Relaxed structures: AlSb

In AlSb, every Sb atom was replaced by P, Ga or As. Each began in the structure of AlSb, and the atoms and the lattice relaxed within its symmetry.

AlSb (Cmcm), relaxed in SG4 (VASP):
{"group": "Cmcm", "cell": {"a": 5.601, "b": 6.154, "c": 5.209}, "sites": [["Al", "4c", 0, 0.3691, 0.75], ["Sb", "4c", 0, 0.1756, 0.25]]}

AlSb (Cmcm), relaxed in WC (GPAW):
{"group": "Cmcm", "cell": {"a": 5.6, "b": 6.323, "c": 5.196}, "sites": [["Al", "4c", 0, 0.3706, 0.75], ["Sb", "4c", 0, 0.1871, 0.25]]}

AlSb (Cmcm), relaxed in HSE06 (our DFT code):
{"group": "Cmcm", "cell": {"a": 5.555, "b": 6.426, "c": 5.243}, "sites": [["Al", "4c", 0, 0.3709, 0.75], ["Sb", "4c", 0, 0.1972, 0.25]]}

AlSb (Cmcm), relaxed in LDA (CP2K):
{"group": "Cmcm", "cell": {"a": 5.537, "b": 6.369, "c": 5.173}, "sites": [["Al", "4c", 0, 0.3721, 0.75], ["Sb", "4c", 0, 0.1952, 0.25]]}

AlP (P63/mmc), unstable to distortion according to a learned potential, relaxed in PBEsol (VASP):
{"group": "P6_3/mmc", "cell": {"a": 4.062, "c": 5.432}, "sites": [["Al", "2c", "1/3", "2/3", 0.25], ["P", "2d", "1/3", "2/3", 0.75]]}

AlP (started in P63/mmc), unstable to distortion according to a learned potential, relaxed in SG4 (VASP):
{"group": "Cmcm", "cell": {"a": 4.055, "b": 7.024, "c": 5.388}, "sites": [["Al", "4c", 0, 0.3335, 0.25], ["P", "4c", 0, 0.3332, 0.75]]}

AlP (P63/mmc), unstable to distortion according to a learned potential, relaxed in WC (GPAW):
{"group": "P6_3/mmc", "cell": {"a": 4.064, "c": 5.446}, "sites": [["Al", "2c", "1/3", "2/3", 0.25], ["P", "2d", "1/3", "2/3", 0.75]]}

AlP (P63/mmc), unstable to distortion according to a learned potential, relaxed in HSE06 (our DFT code):
{"group": "P6_3/mmc", "cell": {"a": 4.048, "c": 5.529}, "sites": [["Al", "2c", "1/3", "2/3", 0.25], ["P", "2d", "1/3", "2/3", 0.75]]}

AlP (P63/mmc), unstable to distortion according to a learned potential, relaxed in LDA (CP2K):
{"group": "P6_3/mmc", "cell": {"a": 4.03, "c": 5.413}, "sites": [["Al", "2c", "1/3", "2/3", 0.25], ["P", "2d", "1/3", "2/3", 0.75]]}

AlGa (Cmcm), unstable to distortion according to a learned potential, relaxed in PBEsol (VASP):
{"group": "Cmcm", "cell": {"a": 5.455, "b": 5.402, "c": 4.884}, "sites": [["Al", "4c", 0, 0.3693, 0.75], ["Ga", "4c", 0, 0.132, 0.25]]}

AlGa (Cmcm), unstable to distortion according to a learned potential, relaxed in SG4 (VASP):
{"group": "Cmcm", "cell": {"a": 5.442, "b": 5.4, "c": 4.865}, "sites": [["Al", "4c", 0, 0.3702, 0.75], ["Ga", "4c", 0, 0.131, 0.25]]}

AlGa (Cmcm), unstable to distortion according to a learned potential, relaxed in WC (GPAW):
{"group": "Cmcm", "cell": {"a": 5.485, "b": 5.474, "c": 4.888}, "sites": [["Al", "4c", 0, 0.3721, 0.75], ["Ga", "4c", 0, 0.1298, 0.25]]}

AlGa (Cmcm), unstable to distortion according to a learned potential, relaxed in r2SCAN (our DFT code):
{"group": "Cmcm", "cell": {"a": 5.502, "b": 5.382, "c": 4.915}, "sites": [["Al", "4c", 0, 0.3684, 0.75], ["Ga", "4c", 0, 0.1333, 0.25]]}

AlGa (Cmcm), unstable to distortion according to a learned potential, relaxed in HSE06 (our DFT code) (doubtful: it relaxed to a cell whose proportions differ from the given one's by over 8%):
{"group": "Cmcm", "cell": {"a": 5.42, "b": 5.723, "c": 4.788}, "sites": [["Al", "4c", 0, 0.373, 0.75], ["Ga", "4c", 0, 0.1297, 0.25]]}

AlGa (Cmcm), unstable to distortion according to a learned potential, relaxed in LDA (CP2K):
{"group": "Cmcm", "cell": {"a": 5.41, "b": 5.346, "c": 4.861}, "sites": [["Al", "4c", 0, 0.3685, 0.75], ["Ga", "4c", 0, 0.1333, 0.25]]}

AlAs (Cmcm), relaxed in PBEsol (VASP):
{"group": "Cmcm", "cell": {"a": 5.258, "b": 5.254, "c": 5.24}, "sites": [["Al", "4c", 0, 0.2607, 0.75], ["As", "4c", 0, 0.241, 0.25]]}

AlAs (Cmcm), relaxed in SG4 (VASP):
{"group": "Cmcm", "cell": {"a": 5.233, "b": 5.235, "c": 5.231}, "sites": [["Al", "4c", 0, 0.2563, 0.75], ["As", "4c", 0, 0.2445, 0.25]]}

AlAs (Cmcm), relaxed in WC (GPAW):
{"group": "Cmcm", "cell": {"a": 5.262, "b": 5.268, "c": 5.255}, "sites": [["Al", "4c", 0, 0.2585, 0.75], ["As", "4c", 0, 0.2426, 0.25]]}

AlAs (Cmcm), relaxed in HSE06 (our DFT code):
{"group": "Cmcm", "cell": {"a": 5.251, "b": 5.257, "c": 5.24}, "sites": [["Al", "4c", 0, 0.2593, 0.75], ["As", "4c", 0, 0.242, 0.25]]}

AlGa (Cmcm), held on the lattice of AlSb, relaxed in PBEsol (VASP):
{"group": "Cmcm", "cell": {"a": 5.609, "b": 6.317, "c": 5.19}, "sites": [["Al", "4c", 0, 0.3737, 0.75], ["Ga", "4c", 0, 0.1514, 0.25]]}

AlGa (Cmcm), held on the lattice of AlSb, relaxed in SG4 (VASP):
{"group": "Cmcm", "cell": {"a": 5.6, "b": 6.153, "c": 5.211}, "sites": [["Al", "4c", 0, 0.3712, 0.75], ["Ga", "4c", 0, 0.1386, 0.25]]}

AlGa (Cmcm), held on the lattice of AlSb, relaxed in WC (GPAW):
{"group": "Cmcm", "cell": {"a": 5.6, "b": 6.323, "c": 5.197}, "sites": [["Al", "4c", 0, 0.379, 0.75], ["Ga", "4c", 0, 0.1449, 0.25]]}

AlGa (Cmcm), held on the lattice of AlSb, relaxed in HSE06 (our DFT code):
{"group": "Cmcm", "cell": {"a": 5.556, "b": 6.425, "c": 5.244}, "sites": [["Al", "4c", 0, 0.3858, 0.75], ["Ga", "4c", 0, 0.1378, 0.25]]}

AlGa (Cmcm), held on the lattice of AlSb, relaxed in LDA (CP2K):
{"group": "Cmcm", "cell": {"a": 5.537, "b": 6.368, "c": 5.172}, "sites": [["Al", "4c", 0, 0.3726, 0.75], ["Ga", "4c", 0, 0.1732, 0.25]]}
